Crystal record: La2Co3AgSi4 (C222)

This crystal was derived from EuCu2Si2 (I4/mmm) by replacing Cu by Ag, then replacing Eu by La, then replacing 75% of the Ag by Co in an ordered pattern.

We optimised the atoms and lattice with plane-wave r2SCAN in our DFT code, keeping the symmetry. We then ran AM05 (VASP) on the result. For comparison we relaxed it with PBEsol (our DFT code) and the machine-learned potential SevenNet-0.

Computing times, on virtual CPUs of a shared AMD EPYC server
Method | k-points | One run
r2SCAN (our DFT code) | 6×5×6 | 2.5 min on 1 CPU
PBEsol (our DFT code) | 6×5×6 | 86 s on 1 CPU
AM05 (VASP) | 6×5×6 | not given
mBEEF (VASP) | 6×5×6 | not given
SevenNet-0 | n/a | under 1 s on 1 CPU
PBEsol+DMFT (w2dynamics) | 6×6×6 | not given
One run is the wall time to compute the 10-atom cell from scratch, at fixed geometry with those k-points, plus any analysis of its bands, orbitals and charges, which differs between methods. DMFT's k-points and times are for primitive cells, which can have fewer atoms, and one run covers its bands and all the iterations of its loop.

r2SCAN tends to overstate a metal's moments. The density of states is a broadened average over interpolated bands, and can be 20% or more from the value at the Fermi level itself. Bulk La2Co3AgSi4 was computed with parallel spins. At its relaxed geometry under PBEsol, one antiparallel start ends within 15 meV per magnetic atom, so the true order is left open. That test may not hold for r2SCAN, which finds much larger moments.

The crystal is orthorhombic, C222 (No. 21), with a = 5.892 Å, b = 9.872 Å, c = 5.883 Å. Its sites are Si 8l (0.267, 0.119, 0.269); Co 2d (0, 0, 1/2), 2b (0, 1/2, 0), 2c (0, 1/2, 1/2); Ag 2a (0, 0, 0); La 4k (1/4, 3/4, 0.249).

Property | r2SCAN | PBEsol | SevenNet-0 | AM05
Formation energy (eV/atom) | −0.573 | −0.642 | −0.619 | n/a
Spin moment per atom (μB) | 0.33 | 0.21 | n/a | 0.22
Volume per atom (Å³) | 17.11 | 16.49 | 17.06 | n/a
Bulk modulus (GPa) | n/a | 125 | 113 | n/a
Density of states within 0.4 eV of E_F (states/eV per atom) | 0.51 | 0.75 | n/a | 0.77
Shear modulus (GPa) | n/a | 65 | 35 | n/a
Debye temperature from elasticity (K) | n/a | 404 | 300 | n/a

It has no band gap in r2SCAN. Dynamical mean-field theory (PBEsol+DMFT in w2dynamics; U = 7.3 eV and J = 0.88 eV on Co d; no 4f states) describes the paramagnet at 600 K. Such results depend on U and J. The paramagnet is a metal whose quasiparticles are damped, so its mass enhancement is rough. It has a mass enhancement of 1.8 and no large unscreened d moment.

At 0 K, r2SCAN finds no imaginary vibration at the zone centre.